Relaxed structures: Ga8Se7S

Biaxial strain was applied to Ga8Se7S in the (0001) plane. Positive strain is tensile. The atoms and the rest of the lattice relaxed, so that the only stress is the imposed one.

Ga8Se7S (P3m1), -1.2% biaxial strain in the (0001) plane, relaxed in PBE+D3(BJ) (VASP):
{"group": "P3m1", "cell": {"a": 3.706, "c": 31.794}, "sites": [["Ga", "1b", "1/3", "2/3", 0.0396], ["Ga", "1b", "1/3", "2/3", 0.4594], ["Ga", "1b", "1/3", "2/3", 0.5362], ["Ga", "1b", "1/3", "2/3", 0.9629], ["Ga", "1c", "2/3", "1/3", 0.2145], ["Ga", "1c", "2/3", "1/3", 0.2914], ["Ga", "1c", "2/3", "1/3", 0.711], ["Ga", "1c", "2/3", "1/3", 0.7877], ["S", "1a", 0, 0, 0.3239], ["Se", "1a", 0, 0, 0.1764], ["Se", "1a", 0, 0, 0.673], ["Se", "1a", 0, 0, 0.8258], ["Se", "1c", "2/3", "1/3", 0.0777], ["Se", "1c", "2/3", "1/3", 0.4215], ["Se", "1c", "2/3", "1/3", 0.5742], ["Se", "1c", "2/3", "1/3", 0.9249]]}

Ga8Se7S (P3m1), -2.4% biaxial strain in the (0001) plane, relaxed in PBE+D3(BJ) (VASP):
{"group": "P3m1", "cell": {"a": 3.661, "c": 32.022}, "sites": [["Ga", "1b", "1/3", "2/3", 0.0392], ["Ga", "1b", "1/3", "2/3", 0.4597], ["Ga", "1b", "1/3", "2/3", 0.5358], ["Ga", "1b", "1/3", "2/3", 0.9631], ["Ga", "1c", "2/3", "1/3", 0.2147], ["Ga", "1c", "2/3", "1/3", 0.291], ["Ga", "1c", "2/3", "1/3", 0.7115], ["Ga", "1c", "2/3", "1/3", 0.7876], ["S", "1a", 0, 0, 0.324], ["Se", "1a", 0, 0, 0.1763], ["Se", "1a", 0, 0, 0.6731], ["Se", "1a", 0, 0, 0.826], ["Se", "1c", "2/3", "1/3", 0.0777], ["Se", "1c", "2/3", "1/3", 0.4213], ["Se", "1c", "2/3", "1/3", 0.5743], ["Se", "1c", "2/3", "1/3", 0.9247]]}

Ga8Se7S (P3m1), -3.6% biaxial strain in the (0001) plane, relaxed in PBE+D3(BJ) (VASP):
{"group": "P3m1", "cell": {"a": 3.616, "c": 32.236}, "sites": [["Ga", "1b", "1/3", "2/3", 0.0389], ["Ga", "1b", "1/3", "2/3", 0.4599], ["Ga", "1b", "1/3", "2/3", 0.5354], ["Ga", "1b", "1/3", "2/3", 0.9633], ["Ga", "1c", "2/3", "1/3", 0.215], ["Ga", "1c", "2/3", "1/3", 0.2908], ["Ga", "1c", "2/3", "1/3", 0.7119], ["Ga", "1c", "2/3", "1/3", 0.7874], ["S", "1a", 0, 0, 0.3242], ["Se", "1a", 0, 0, 0.1762], ["Se", "1a", 0, 0, 0.673], ["Se", "1a", 0, 0, 0.8262], ["Se", "1c", "2/3", "1/3", 0.0777], ["Se", "1c", "2/3", "1/3", 0.4211], ["Se", "1c", "2/3", "1/3", 0.5743], ["Se", "1c", "2/3", "1/3", 0.9245]]}

Ga8Se7S (P3m1), -3.6% biaxial strain in the (0001) plane, other dimensions held, relaxed in PBE+D3(BJ) (VASP):
{"group": "P3m1", "cell": {"a": 3.616, "c": 31.572}, "sites": [["Ga", "1b", "1/3", "2/3", 0.0396], ["Ga", "1b", "1/3", "2/3", 0.4593], ["Ga", "1b", "1/3", "2/3", 0.5361], ["Ga", "1b", "1/3", "2/3", 0.9628], ["Ga", "1c", "2/3", "1/3", 0.2144], ["Ga", "1c", "2/3", "1/3", 0.2914], ["Ga", "1c", "2/3", "1/3", 0.711], ["Ga", "1c", "2/3", "1/3", 0.7879], ["S", "1a", 0, 0, 0.3254], ["Se", "1a", 0, 0, 0.175], ["Se", "1a", 0, 0, 0.6716], ["Se", "1a", 0, 0, 0.8274], ["Se", "1c", "2/3", "1/3", 0.0791], ["Se", "1c", "2/3", "1/3", 0.42], ["Se", "1c", "2/3", "1/3", 0.5756], ["Se", "1c", "2/3", "1/3", 0.9234]]}
